Relaxed structures: CdGa2HfO6

Films of CdGa2HfO6 with (11-20) faces were cut to different thicknesses. Each has the bulk's composition, and bare surfaces. Indices refer to the conventional cell of the ordered crystal (P-3m1). The in-plane lattice was held at the bulk's, and all atoms relaxed.

CdGa2HfO6 (P-3m1), relaxed in r2SCAN+D3(BJ)-ATM:
{"group": "P-3m1", "cell": {"a": 3.418, "c": 11.545}, "sites": [["Cd", "1a", 0, 0, 0], ["Ga", "2d", "1/3", "2/3", 0.2561], ["Hf", "1b", 0, 0, 0.5], ["O", "2c", 0, 0, 0.2952], ["O", "2d", "1/3", "2/3", 0.1027], ["O", "2d", "1/3", "2/3", 0.4313]]}

The (11-20) surface of CdGa2HfO6 (P-3m1), 3.4 Å film, relaxed in HSE06:
20
Lattice="11.52 0 0 0 5.948 0 0 0 14.7106" pbc="T T F"
O 6.462 1.291 6.184
O 5.058 4.657 6.184
O 10.206 1.362 6.427
O 1.314 4.586 6.427
Ga 8.443 1.513 6.67
Ga 3.077 4.435 6.67
O 3.614 2.682 6.757
O 7.906 3.266 6.757
Cd 0 2.974 7.083
Hf 5.76 2.974 7.09
Cd 0 0 7.627
Hf 5.76 0 7.62
O 7.906 0.292 7.954
Ga 3.077 1.461 8.04
Ga 8.443 4.487 8.04
O 3.614 5.656 7.954
O 1.314 1.612 8.284
O 10.206 4.336 8.284
O 5.058 1.683 8.526
O 6.462 4.265 8.526

The (11-20) surface of CdGa2HfO6 (P-3m1), 3.4 Å film, relaxed in PBEsol:
20
Lattice="11.555 0 0 0 5.9256 0 0 0 14.7106" pbc="T T F"
O 6.487 1.281 6.187
O 5.068 4.645 6.187
O 10.245 1.352 6.428
O 1.31 4.573 6.428
Ga 8.476 1.517 6.689
O 3.633 2.652 6.721
O 7.922 3.273 6.721
Ga 3.079 4.409 6.689
Cd 0 2.963 7.075
Hf 5.777 2.963 7.092
Cd 0 0 7.636
Hf 5.777 0 7.619
O 7.922 0.311 7.99
Ga 3.079 1.446 8.021
Ga 8.476 4.48 8.021
O 3.633 5.615 7.99
O 1.31 1.61 8.283
O 10.245 4.315 8.283
O 5.068 1.682 8.524
O 6.487 4.244 8.524

The (11-20) surface of CdGa2HfO6 (P-3m1), 3.4 Å film, relaxed in r2SCAN:
20
Lattice="11.5577 0 0 0 5.9336 0 0 0 14.7106" pbc="T T F"
O 6.485 1.282 6.184
O 5.072 4.652 6.184
O 10.234 1.349 6.434
O 1.324 4.584 6.434
Ga 8.469 1.513 6.679
O 3.629 2.665 6.737
O 7.929 3.269 6.737
Ga 3.089 4.421 6.679
Cd 0 2.967 7.06
Hf 5.779 2.967 7.085
Hf 5.779 0 7.625
Cd 0 0 7.651
O 7.929 0.302 7.974
Ga 3.089 1.454 8.032
Ga 8.469 4.48 8.032
O 3.629 5.632 7.974
O 1.324 1.618 8.277
O 10.234 4.316 8.277
O 5.072 1.685 8.526
O 6.485 4.249 8.526

The (11-20) surface of CdGa2HfO6 (P-3m1), 3.4 Å film, relaxed in r2SCAN+D3(BJ)-ATM:
20
Lattice="11.545 0 0 0 5.9206 0 0 0 14.7106" pbc="T T F"
O 6.48 1.275 6.184
O 5.065 4.646 6.184
O 10.223 1.341 6.431
O 1.322 4.58 6.431
Ga 8.46 1.51 6.679
O 3.624 2.654 6.728
O 7.921 3.267 6.728
Ga 3.085 4.411 6.679
Cd 0 2.96 7.05
Hf 5.773 2.96 7.08
Hf 5.773 0 7.631
Cd 0 0 7.661
O 7.921 0.306 7.982
Ga 3.085 1.45 8.032
Ga 8.46 4.47 8.032
O 3.624 5.614 7.982
O 1.322 1.619 8.279
O 10.223 4.301 8.279
O 5.065 1.686 8.526
O 6.48 4.235 8.526

The (11-20) surface of CdGa2HfO6 (P-3m1), 5.1 Å film, relaxed in HSE06:
30
Lattice="11.52 0 0 0 5.948 0 0 0 16.4212" pbc="T T F"
O 6.609 1.104 6.185
O 4.911 4.844 6.185
O 10.169 1.278 6.453
O 1.351 4.67 6.453
Ga 8.408 1.392 6.608
Cd 0 2.974 6.598
Hf 5.76 2.974 6.573
Ga 3.112 4.556 6.608
O 3.579 2.705 6.701
O 7.941 3.243 6.701
Cd 0 0 8.211
Hf 5.76 0 8.211
O 7.997 0.13 8.211
Ga 2.959 1.75 8.211
O 1.151 1.811 8.211
O 5.303 1.904 8.211
O 6.217 4.044 8.211
O 10.369 4.137 8.211
Ga 8.561 4.198 8.211
O 3.523 5.818 8.211
O 3.579 2.705 9.72
O 7.941 3.243 9.72
Ga 8.408 1.392 9.813
Cd 0 2.974 9.823
Hf 5.76 2.974 9.848
Ga 3.112 4.556 9.813
O 10.169 1.278 9.968
O 1.351 4.67 9.968
O 6.609 1.104 10.236
O 4.911 4.844 10.236

The (11-20) surface of CdGa2HfO6 (P-3m1), 5.1 Å film, relaxed in PBEsol:
30
Lattice="11.555 0 0 0 5.9256 0 0 0 16.4212" pbc="T T F"
O 6.624 1.082 6.224
O 4.931 4.843 6.224
O 10.219 1.26 6.473
O 1.336 4.666 6.473
Ga 8.445 1.383 6.631
Cd 0 2.963 6.611
Hf 5.777 2.963 6.585
Ga 3.11 4.543 6.631
O 3.587 2.69 6.678
O 7.968 3.236 6.678
Cd 0 0 8.211
Hf 5.777 0 8.211
O 8.031 0.124 8.211
O 1.149 1.81 8.211
Ga 2.964 1.753 8.211
O 5.277 1.904 8.211
O 6.278 4.021 8.211
O 10.406 4.116 8.211
Ga 8.591 4.173 8.211
O 3.524 5.801 8.211
O 3.587 2.69 9.743
O 7.968 3.236 9.743
Ga 8.445 1.383 9.79
Cd 0 2.963 9.81
Hf 5.777 2.963 9.836
Ga 3.11 4.543 9.79
O 10.219 1.26 9.948
O 1.336 4.666 9.948
O 6.624 1.082 10.197
O 4.931 4.843 10.197

The (11-20) surface of CdGa2HfO6 (P-3m1), 5.1 Å film, relaxed in r2SCAN:
30
Lattice="11.5577 0 0 0 5.9336 0 0 0 16.4212" pbc="T T F"
O 6.63 1.09 6.205
O 4.927 4.844 6.205
O 10.207 1.258 6.477
O 1.351 4.676 6.477
Ga 8.44 1.38 6.623
Cd 0 2.967 6.605
Hf 5.779 2.967 6.576
Ga 3.118 4.554 6.623
O 3.586 2.701 6.692
O 7.971 3.233 6.692
Cd 0 0 8.211
Hf 5.779 0 8.211
O 8.029 0.125 8.211
O 1.16 1.819 8.211
Ga 2.968 1.752 8.211
O 5.299 1.903 8.211
O 6.258 4.031 8.211
O 10.398 4.115 8.211
Ga 8.59 4.181 8.211
O 3.528 5.809 8.211
O 3.586 2.701 9.729
O 7.971 3.233 9.729
Ga 8.44 1.38 9.798
Cd 0 2.967 9.816
Hf 5.779 2.967 9.845
Ga 3.118 4.554 9.798
O 10.207 1.258 9.944
O 1.351 4.676 9.944
O 6.63 1.09 10.216
O 4.927 4.844 10.216

The (11-20) surface of CdGa2HfO6 (P-3m1), 5.1 Å film, relaxed in r2SCAN+D3(BJ)-ATM:
30
Lattice="11.545 0 0 0 5.9206 0 0 0 16.4212" pbc="T T F"
O 6.622 1.083 6.212
O 4.923 4.837 6.212
O 10.199 1.249 6.476
O 1.346 4.672 6.476
Ga 8.434 1.373 6.625
Cd 0 2.96 6.604
Hf 5.773 2.96 6.576
Ga 3.111 4.547 6.625
O 3.579 2.695 6.688
O 7.966 3.226 6.688
Cd 0 0 8.211
Hf 5.773 0 8.211
O 8.025 0.126 8.211
Ga 2.965 1.75 8.211
O 1.158 1.818 8.211
O 5.285 1.901 8.211
O 6.26 4.02 8.211
O 10.387 4.102 8.211
Ga 8.58 4.171 8.211
O 3.52 5.795 8.211
O 3.579 2.695 9.733
O 7.966 3.226 9.733
Ga 8.434 1.373 9.797
Cd 0 2.96 9.817
Hf 5.773 2.96 9.845
Ga 3.111 4.547 9.797
O 10.199 1.249 9.945
O 1.346 4.672 9.945
O 6.622 1.083 10.209
O 4.923 4.837 10.209

The (11-20) surface of CdGa2HfO6 (P-3m1), 6.8 Å film, relaxed in HSE06:
40
Lattice="11.52 0 0 0 5.948 0 0 0 18.1318" pbc="T T F"
O 6.584 1.077 6.328
O 4.936 4.871 6.328
O 10.234 1.21 6.421
O 1.286 4.738 6.421
O 3.531 2.805 6.617
O 7.989 3.143 6.617
Ga 8.488 1.336 6.689
Cd 0 2.974 6.702
Hf 5.76 2.974 6.71
Ga 3.032 4.612 6.689
Hf 5.76 0 7.935
Cd 0 0 8.024
O 8.091 0.114 8.208
Ga 2.997 1.837 8.158
O 1.203 1.874 8.245
O 5.045 1.925 8.25
O 6.475 4.023 8.25
Ga 8.523 4.111 8.158
O 10.317 4.074 8.245
O 3.429 5.834 8.208
O 6.475 1.049 9.882
O 10.317 1.1 9.887
O 3.429 2.86 9.923
O 8.091 3.088 9.923
O 1.203 4.848 9.887
O 5.045 4.899 9.882
Ga 8.523 1.137 9.973
Ga 2.997 4.811 9.973
Cd 0 2.974 10.108
Hf 5.76 2.974 10.197
Cd 0 0 11.43
Hf 5.76 0 11.422
Ga 3.032 1.638 11.443
Ga 8.488 4.31 11.443
O 7.989 0.169 11.515
O 3.531 5.779 11.515
O 1.286 1.764 11.711
O 10.234 4.184 11.711
O 4.936 1.897 11.804
O 6.584 4.051 11.804

The (11-20) surface of CdGa2HfO6 (P-3m1), 6.8 Å film, relaxed in PBEsol:
40
Lattice="11.555 0 0 0 5.9256 0 0 0 18.1318" pbc="T T F"
O 6.604 1.075 6.335
O 4.951 4.851 6.335
O 10.287 1.201 6.436
O 1.268 4.725 6.436
O 3.541 2.78 6.602
O 8.014 3.145 6.602
Ga 8.53 1.342 6.706
Cd 0 2.963 6.718
Hf 5.777 2.963 6.726
Ga 3.025 4.583 6.706
Hf 5.777 0 7.924
Cd 0 0 8.039
O 8.113 0.112 8.206
Ga 2.997 1.831 8.158
Ga 8.558 4.095 8.158
O 3.442 5.814 8.206
O 1.194 1.873 8.268
O 5.051 1.919 8.26
O 6.504 4.007 8.26
O 10.361 4.053 8.268
O 6.504 1.044 9.872
O 10.361 1.09 9.864
O 3.442 2.851 9.925
O 8.113 3.075 9.925
O 1.194 4.836 9.864
O 5.051 4.882 9.872
Ga 8.558 1.132 9.973
Ga 2.997 4.794 9.973
Cd 0 2.963 10.093
Hf 5.777 2.963 10.208
Cd 0 0 11.414
Hf 5.777 0 11.406
Ga 3.025 1.621 11.426
Ga 8.53 4.305 11.426
O 8.014 0.182 11.53
O 3.541 5.743 11.53
O 1.268 1.762 11.696
O 10.287 4.164 11.696
O 4.951 1.888 11.796
O 6.604 4.038 11.796

The (11-20) surface of CdGa2HfO6 (P-3m1), 6.8 Å film, relaxed in r2SCAN:
40
Lattice="11.5577 0 0 0 5.9336 0 0 0 18.1318" pbc="T T F"
O 6.611 1.072 6.334
O 4.947 4.862 6.334
O 10.273 1.196 6.437
O 1.285 4.737 6.437
O 3.536 2.794 6.612
O 8.022 3.14 6.612
Ga 8.523 1.334 6.701
Cd 0 2.967 6.706
Hf 5.779 2.967 6.712
Ga 3.034 4.6 6.701
Hf 5.779 0 7.93
Cd 0 0 8.042
O 8.12 0.111 8.213
Ga 3.003 1.836 8.162
Ga 8.555 4.097 8.162
O 3.437 5.823 8.213
O 1.206 1.881 8.259
O 5.057 1.922 8.25
O 6.501 4.012 8.25
O 10.352 4.053 8.259
O 6.501 1.045 9.882
O 10.352 1.086 9.872
O 3.437 2.856 9.919
O 8.12 3.078 9.919
O 1.206 4.848 9.872
O 5.057 4.889 9.882
Ga 8.555 1.13 9.97
Ga 3.003 4.803 9.97
Cd 0 2.967 10.089
Hf 5.779 2.967 10.202
Cd 0 0 11.426
Hf 5.779 0 11.419
Ga 3.034 1.633 11.431
Ga 8.523 4.301 11.431
O 8.022 0.173 11.52
O 3.536 5.761 11.52
O 1.285 1.771 11.694
O 10.273 4.163 11.694
O 4.947 1.895 11.798
O 6.611 4.039 11.798

The (11-20) surface of CdGa2HfO6 (P-3m1), 6.8 Å film, relaxed in r2SCAN+D3(BJ)-ATM:
40
Lattice="11.545 0 0 0 5.9206 0 0 0 18.1318" pbc="T T F"
O 6.605 1.067 6.336
O 4.94 4.853 6.336
O 10.263 1.19 6.438
O 1.282 4.73 6.438
O 3.53 2.784 6.61
O 8.015 3.137 6.61
Ga 8.515 1.331 6.703
Cd 0 2.96 6.707
Hf 5.773 2.96 6.711
Ga 3.03 4.59 6.703
Hf 5.773 0 7.935
Cd 0 0 8.046
O 8.113 0.111 8.215
Ga 2.998 1.832 8.163
Ga 8.547 4.089 8.163
O 3.432 5.809 8.215
O 1.203 1.88 8.263
O 5.05 1.92 8.252
O 6.495 4.001 8.252
O 10.342 4.041 8.263
O 6.495 1.041 9.88
O 10.342 1.08 9.869
O 3.432 2.849 9.916
O 8.113 3.071 9.916
O 1.203 4.84 9.869
O 5.05 4.88 9.88
Ga 8.547 1.129 9.969
Ga 2.998 4.792 9.969
Cd 0 2.96 10.086
Hf 5.773 2.96 10.197
Cd 0 0 11.424
Hf 5.773 0 11.42
Ga 3.03 1.629 11.429
Ga 8.515 4.291 11.429
O 8.015 0.176 11.522
O 3.53 5.744 11.522
O 1.282 1.77 11.694
O 10.263 4.15 11.694
O 4.94 1.893 11.796
O 6.605 4.028 11.796
